Computed properties of Cs2AuInCl6 (P4/mmm)

Cs2AuInCl6 was derived from Cs2AuInI6 (P4/mmm; itself made from CsPbI3 by substitution) by replacing I by Cl.

We optimised the atoms and lattice with plane-wave PBEsol in VASP, keeping the symmetry. For comparison we relaxed it with the machine-learned potential PET-OMAD-S.

Computing times, on virtual CPUs of a shared server
Method | k-points | One run
PBEsol (VASP) | 6×6×3 | 3.4 min on 1 CPU
PET-OMAD-S | n/a | under 1 s on 1 CPU
One run is the wall time to compute the 10-atom cell from scratch, at fixed geometry with those k-points, plus any analysis of its bands, orbitals and charges, which differs between methods.

A machine-learned potential finds that this structure, once disturbed, distorts and gains at least 67 meV per atom. The density of states is a broadened average over interpolated bands, and can be 20% or more from the value at the Fermi level itself. The orbitals' densities at the program's own Fermi level add up to more than the PBEsol density of states. Two such values in three are over 10% too low, and some by half.

The crystal is tetragonal (P4/mmm). Its primitive cell in fractional coordinates:
a, b, c = 5.14, 5.14, 10.787 Å; α, β, γ = 90°, 90°, 90°
In 0 0 0
Cl 0 0.5 0
Cl 0.5 0 0
Cl 0 0 0.2315
Cl 0 0.5 0.5
Cl 0.5 0 0.5
Cl 0 0 0.7685
Cs 0.5 0.5 0.272
Cs 0.5 0.5 0.728
Au 0 0 0.5

Formation energy (eV/atom): PBEsol gives −1.310, PET-OMAD-S gives −1.300
Volume per atom (Å³): PBEsol gives 28.50, PET-OMAD-S gives 28.39
Bulk modulus (GPa): PET-OMAD-S gives 29
Density of states at E_F (states/eV per atom): PBEsol gives 0.09

It has no band gap in PBEsol, and the states at the Fermi level are mainly Cl p and Au d.

At 0 K, PET-OMAD-S finds it unstable, with imaginary vibration in a supercell of 40 atoms (down to 236i cm⁻¹).